Na2TlIn (F-43m)

The starting structure is that of NaTl (Fd-3m), with half of the Tl replaced by In in one ordered arrangement.

PBE: plane-wave DFT (VASP), gave the structure
PET-OMat-S: machine-learned potential, relaxed for itself
AM05: plane-wave DFT (Quantum ESPRESSO), relaxed for itself

Computing times, on virtual CPUs of a shared server
Method | k-points | One run
PBE (VASP) | 9×9×9 | not given
AM05 (Quantum ESPRESSO) | 9×9×9 | 88 s on 2 CPUs
MS2 (GPAW) | 9×9×9 | not given
PET-OMat-S | n/a | under 1 s on 1 CPU
One run is the wall time to compute the 4-atom cell from scratch, at fixed geometry with those k-points, plus any analysis of its bands, orbitals and charges, which differs between methods.

The density of states is a broadened average over interpolated bands, and can be 20% or more from the value at the Fermi level itself. The Fermi velocity is from interpolated bands, which at times puts it 10 to 20% too low.

Cubic, F-43m (No. 216), with a = 7.571 Å
Na 4a (0, 0, 0), 4c (1/4, 1/4, 1/4)
In 4b (0, 0, 1/2)
Tl 4d (1/4, 1/4, 3/4)

At 0 K, PBE finds no imaginary vibration at the zone centre.

Property | PBE | PET-OMat-S | AM05
Formation energy (eV/atom) | −0.130 | −0.126 | −0.107
Volume per atom (Å³) | 27.12 | 27.24 | 25.44
Bulk modulus (GPa) | 20 | 16 | n/a
Density of states at E_F (states/eV per atom) | 0.32 | n/a | 0.28
Shear modulus (GPa) | 7 | 6 | n/a
Highest phonon at Γ (cm⁻¹) | 149 | 150 | n/a
Mean Fermi velocity (10⁵ m/s) | 7.0 | n/a | 7.4

It has no band gap in PBE.